Relaxed structures: In5GaP4Sb2

One point defect at a time was put into In5GaP4Sb2: In vacancy (site 1 of 5); Sb-on-In antisite (site 3 of 5); Sb interstitial. The perfect cell has 36 atoms. Its lattice was held, and the atoms relaxed.

In5GaP4Sb2 (Cm), relaxed in r2SCAN:
{"group": "Cm", "cell": {"a": 15.91, "b": 4.251, "c": 10.197, "beta": 105.86}, "sites": [["Ga", "2a", 0.0609, 0.5, 0.1225], ["In", "2a", 0.1036, 0.5, 0.737], ["In", "2a", 0.2214, 0, 0.4229], ["In", "2a", 0.2676, 0, 0.0637], ["In", "2a", 0.3985, 0.5, 0.769], ["In", "2a", 0.4493, 0.5, 0.3802], ["P", "2a", 0.0159, 0, 0.6449], ["P", "2a", 0.0706, 0, 0.2495], ["P", "2a", 0.1708, 0.5, 0.0005], ["P", "2a", 0.3518, 0, 0.3184], ["Sb", "2a", 0.2321, 0.5, 0.597], ["Sb", "2a", 0.4075, 0, 0.9444]]}

In5GaP4Sb2 (Cm), relaxed in PBEsol:
{"group": "Cm", "cell": {"a": 15.827, "b": 4.23, "c": 10.144, "beta": 105.86}, "sites": [["Ga", "2a", 0.0608, 0.5, 0.1231], ["In", "2a", 0.1034, 0.5, 0.7379], ["In", "2a", 0.2215, 0, 0.4227], ["In", "2a", 0.2673, 0, 0.0636], ["In", "2a", 0.3988, 0.5, 0.7683], ["In", "2a", 0.4493, 0.5, 0.3798], ["P", "2a", 0.0163, 0, 0.6442], ["P", "2a", 0.0706, 0, 0.2495], ["P", "2a", 0.1708, 0.5, 0.0008], ["P", "2a", 0.3519, 0, 0.3183], ["Sb", "2a", 0.2319, 0.5, 0.5975], ["Sb", "2a", 0.4072, 0, 0.9442]]}

A neutral In vacancy (site 1 of 5) in In5GaP4Sb2 (Cm), 36-atom cell, relaxed in r2SCAN:
35
Lattice="-7.9549 -6.3764 0.0123 7.9549 -6.3764 -0.0123 -2.7715 0 9.8135" pbc="T T T"
In 4.182 -8.504 0.596
In -3.877 -6.376 0.642
In 4.182 -4.249 0.596
Ga 0.704 -10.618 1.161
Ga 0.599 -6.376 1.168
Ga 0.704 -2.134 1.161
P -7.385 -6.376 2.401
P 0.528 -8.451 2.466
P 0.528 -4.302 2.466
P -3.145 -10.667 3.13
P -3.2 -6.376 3.131
P -3.145 -2.086 3.13
In 6.272 -6.376 3.649
In -1.79 -8.482 3.714
In -1.79 -4.271 3.714
In 2.482 -7.904 4.223
In -5.551 -6.376 4.198
In 2.482 -4.849 4.223
Sb -5.839 -8.761 5.72
Sb -5.839 -3.992 5.72
P -9.422 -6.376 6.284
P -1.48 -8.402 6.375
P -1.48 -4.351 6.375
Sb -0.015 -6.376 7.127
In 3.995 -6.376 7.08
In -0.289 -10.612 7.179
In -0.289 -2.14 7.179
In -3.764 -8.511 7.55
In -3.764 -4.242 7.55
Sb -4.02 -10.754 9.15
Sb -4.02 -1.999 9.15
Sb -4.122 -6.376 9.235
P -7.94 -8.523 9.786
P -0.053 -6.376 9.766
P -7.94 -4.23 9.786

A neutral In vacancy (site 1 of 5) in In5GaP4Sb2 (Cm), 36-atom cell, relaxed in PBEsol:
35
Lattice="-7.9137 -6.3444 0.0124 7.9137 -6.3444 -0.0124 -2.7574 0 9.7616" pbc="T T T"
In 4.163 -8.46 0.587
In -3.867 -6.344 0.642
In 4.163 -4.229 0.587
Ga 0.698 -10.564 1.159
Ga 0.601 -6.344 1.174
Ga 0.698 -2.125 1.159
P -7.338 -6.344 2.388
P 0.533 -8.413 2.463
P 0.533 -4.276 2.463
P -3.129 -10.613 3.114
P -3.177 -6.344 3.116
P -3.129 -2.076 3.114
In 6.245 -6.344 3.624
In -1.776 -8.441 3.701
In -1.776 -4.247 3.701
In 2.472 -7.87 4.218
In -5.515 -6.344 4.18
In 2.472 -4.818 4.218
Sb -5.812 -8.712 5.701
Sb -5.812 -3.977 5.701
P -9.4 -6.344 6.245
P -1.465 -8.358 6.339
P -1.465 -4.331 6.339
In 3.915 -6.344 6.973
In -0.304 -10.565 7.141
Sb 0.022 -6.344 7.08
In -0.304 -2.124 7.141
In -3.736 -8.472 7.519
In -3.736 -4.217 7.519
Sb -3.999 -10.732 9.085
Sb -3.999 -1.957 9.085
Sb -4.104 -6.344 9.197
P -7.9 -8.481 9.731
P -0.047 -6.344 9.715
P -7.9 -4.207 9.731

A neutral Sb-on-In antisite (site 3 of 5) in In5GaP4Sb2 (Cm), 36-atom cell, relaxed in r2SCAN:
36
Lattice="-7.9549 -6.3764 0.0123 7.9549 -6.3764 -0.0123 -2.7715 0 9.8135" pbc="T T T"
P 2.713 -6.376 -0.005
In 4.076 -8.497 0.613
In -3.872 -6.376 0.627
In 4.076 -4.256 0.613
Ga 0.684 -10.633 1.173
Ga 0.625 -6.376 1.193
Ga 0.684 -2.12 1.173
P 0.421 -8.513 2.424
P -7.339 -6.376 2.37
P 0.421 -4.24 2.424
P -3.335 -10.552 3.131
P -3.187 -6.376 3.112
P -3.335 -2.201 3.131
In -1.85 -8.499 3.727
Sb 6.08 -6.376 3.739
In -1.85 -4.253 3.727
In -5.531 -6.376 4.137
In 2.281 -8.528 4.161
In 2.281 -4.225 4.161
Sb -5.927 -8.472 5.868
Sb 2.036 -6.376 5.852
Sb -5.927 -4.281 5.868
P -1.541 -8.506 6.324
P -1.541 -4.247 6.324
P -9.526 -6.376 6.467
In -0.392 -10.616 7.239
In -0.399 -6.376 7.222
In -0.392 -2.137 7.239
In -3.753 -8.512 7.547
In -3.753 -4.24 7.547
In 4.156 -6.376 7.605
Sb -4.087 -10.611 9.303
Sb -4.086 -6.376 9.257
Sb -4.087 -2.142 9.303
P -7.975 -8.516 9.806
P -7.975 -4.237 9.806

A neutral Sb-on-In antisite (site 3 of 5) in In5GaP4Sb2 (Cm), 36-atom cell, relaxed in PBEsol:
36
Lattice="-7.9137 -6.3444 0.0124 7.9137 -6.3444 -0.0124 -2.7574 0 9.7616" pbc="T T T"
P 2.696 -6.344 -0.004
In 4.049 -8.456 0.605
In -3.86 -6.344 0.625
In 4.049 -4.233 0.605
Ga 0.665 -10.575 1.178
Ga 0.617 -6.344 1.193
Ga 0.665 -2.114 1.178
P 0.418 -8.468 2.412
P -7.322 -6.344 2.372
P 0.418 -4.221 2.412
P -3.31 -10.494 3.107
P -3.172 -6.344 3.096
P -3.31 -2.195 3.107
In -1.838 -8.455 3.703
Sb 6.052 -6.344 3.708
In -1.838 -4.234 3.703
In 2.276 -8.488 4.136
In -5.503 -6.344 4.121
In 2.276 -4.2 4.136
Sb -5.898 -8.43 5.847
Sb 2.029 -6.344 5.82
Sb -5.898 -4.258 5.847
P -1.522 -8.461 6.284
P -1.522 -4.228 6.284
P -9.457 -6.344 6.415
In -0.395 -10.561 7.212
In -0.393 -6.344 7.189
In -0.395 -2.128 7.212
In -3.722 -8.467 7.502
In -3.722 -4.222 7.502
In 4.152 -6.344 7.551
Sb -4.071 -10.558 9.247
Sb -4.072 -6.344 9.209
Sb -4.071 -2.131 9.247
P -7.943 -8.47 9.763
P -7.943 -4.219 9.763

A neutral Sb interstitial in In5GaP4Sb2 (Cm), 36-atom cell, relaxed in r2SCAN:
37
Lattice="-7.9549 -6.3764 0.0123 7.9549 -6.3764 -0.0123 -2.7715 0 9.8135" pbc="T T T"
In 4.131 -8.631 0.484
In 4.08 -4.311 0.497
In -3.916 -6.48 0.564
Ga 0.807 -6.791 0.974
Ga 0.657 -10.709 1.087
Ga 0.749 -1.949 1.149
P 0.458 -8.726 2.32
P -7.546 -6.28 2.361
P -3.138 -10.716 2.974
P -3.31 -2.191 3.012
P -3.496 -6.608 3.08
Sb 0.139 -5.437 3.055
P 0.509 -3.004 3.176
In -1.84 -8.563 3.599
In 6.119 -6.516 3.619
In -2.37 -4.421 3.836
In 2.317 -8.505 4.054
In -5.79 -6.451 4.172
In 2.684 -3.935 4.213
Sb 2.088 -6.285 5.657
Sb -5.843 -4.235 5.828
Sb -5.843 -8.394 6.108
P -1.477 -8.578 6.197
P -9.478 -6.452 6.225
P -1.616 -4.35 6.311
In -0.351 -10.714 7.103
In -0.329 -6.446 7.052
In -0.458 -2.223 7.119
In 4.21 -6.471 7.424
In -3.573 -8.51 7.593
In -3.749 -4.32 7.623
Sb -4.06 -10.715 9.164
Sb -4.075 -6.435 9.324
Sb -4.009 -2.15 9.267
P 0.053 -6.501 9.623
P -7.996 -4.346 9.694
P -0.054 -2.197 9.677

A neutral Sb interstitial in In5GaP4Sb2 (Cm), 36-atom cell, relaxed in PBEsol:
37
Lattice="-7.9137 -6.3444 0.0124 7.9137 -6.3444 -0.0124 -2.7574 0 9.7616" pbc="T T T"
In 4.1 -8.589 0.456
In 4.065 -4.291 0.484
In -3.915 -6.458 0.559
Ga 0.818 -6.735 0.978
Ga 0.65 -10.672 1.087
Ga 0.719 -1.996 1.172
P 0.456 -8.681 2.301
P -7.513 -6.28 2.351
P -3.112 -10.643 2.947
P -3.307 -2.147 2.971
P -3.473 -6.555 3.061
Sb 0.153 -5.481 3.129
P 0.442 -2.997 3.232
In -1.819 -8.492 3.567
In 6.083 -6.471 3.597
In -2.358 -4.355 3.781
In 2.299 -8.458 4.029
In -5.763 -6.438 4.151
In 2.676 -3.885 4.181
Sb 2.087 -6.239 5.622
Sb -5.807 -4.219 5.787
P -1.456 -8.538 6.149
Sb -5.81 -8.349 6.109
P -9.412 -6.422 6.182
P -1.603 -4.334 6.248
In -0.324 -6.414 7.002
In -0.343 -10.662 7.062
In -0.471 -2.225 7.089
In 4.208 -6.436 7.378
In -3.523 -8.446 7.567
In -3.721 -4.306 7.569
Sb -4.035 -10.658 9.108
Sb -3.991 -2.142 9.205
Sb -4.06 -6.387 9.297
P 0.059 -6.461 9.554
P -7.961 -4.331 9.637
P -0.073 -2.204 9.638
